Computed properties of WIr2Co (Cmcm)

The starting structure is a calculated one from the Open Quantum Materials Database.

How was it computed?
We optimised the atoms and lattice with plane-wave r2SCAN in VASP, keeping the symmetry. We then ran RPA@r2SCAN (VASP) on the result. For comparison we relaxed it with PBEsol (VASP).

Computing times, on virtual CPUs of a shared AMD EPYC server
Method | k-points | One run
r2SCAN (VASP) | 9×9×10 | not given
r2SCAN (GPAW) | 9×9×10 | 6.2 min on 8 CPUs
PBEsol (VASP) | 9×9×10 | not given
RPA@r2SCAN (VASP) | n/a | not given
PBEsol+DMFT (w2dynamics) | 8×8×8 | not given
One run is the wall time to compute the 8-atom cell from scratch, at fixed geometry with those k-points, plus any analysis of its bands, orbitals and charges, which differs between methods. The RPA's time for a cell covers about twenty starts of its program, on the primitive cell and several k-meshes, which count as one run. DMFT's k-points and times are for primitive cells, which can have fewer atoms, and one run covers its bands and all the iterations of its loop.

The properties listed below are for a state with no moment on Co. The RPA's numerical error is about 5 meV per atom in a crystal with a clear gap and 15 in one without, or at times three times that, so it doesn't resolve smaller differences. Its formation energies count from magnetic elements whose own energies can be 0.1 to 0.2 eV per atom off. The density of states is a broadened average over interpolated bands, and can be 20% or more from the value at the Fermi level itself.

What does the calculation predict?
Method | Formation energy (eV/atom) | Volume per atom (Å³) | Density of states at E_F (states/eV per atom)
r2SCAN | −0.209 | 13.56 | 0.82
PBEsol | −0.288 | 13.38 | 0.83
RPA@r2SCAN | −0.253 | n/a | n/a

It has no band gap in r2SCAN, and the states at the Fermi level are mainly Co d and Ir d. Dynamical mean-field theory (PBEsol+DMFT in w2dynamics; U = 7.3 eV and J = 0.88 eV on Co d) describes the paramagnet at 600 K. Such results depend on U and J. The paramagnet is a Fermi liquid. It has a mass enhancement of 1.2 and no large unscreened d moment.

What is known of its stability?
At 0 K, the machine-learned potential MACE-MPA-0 finds no imaginary vibration in a supercell of 64 atoms. In r2SCAN another structure, of space group I4/mmm, lies 32 meV/atom lower. In RPA@r2SCAN (VASP), at the r2SCAN geometry, another structure, of space group P4/mmm, lies 88 meV/atom higher. Between two structures, the frozen 4f shell of W can add up to 5 meV per atom for each 1% by which their volumes differ.

Where are the atoms?
data_WIr2Co
_symmetry_space_group_name_H-M 'Cmcm'
_symmetry_Int_Tables_number 63
_cell_length_a 5.418
_cell_length_b 9.333
_cell_length_c 4.289
_cell_angle_alpha 90
_cell_angle_beta 90
_cell_angle_gamma 90
loop_
_atom_site_label
_atom_site_fract_x
_atom_site_fract_y
_atom_site_fract_z
Co1 0 0.3348 0.25
W1 0 0.1699 0.75
Ir1 0.2557 0.0872 0.25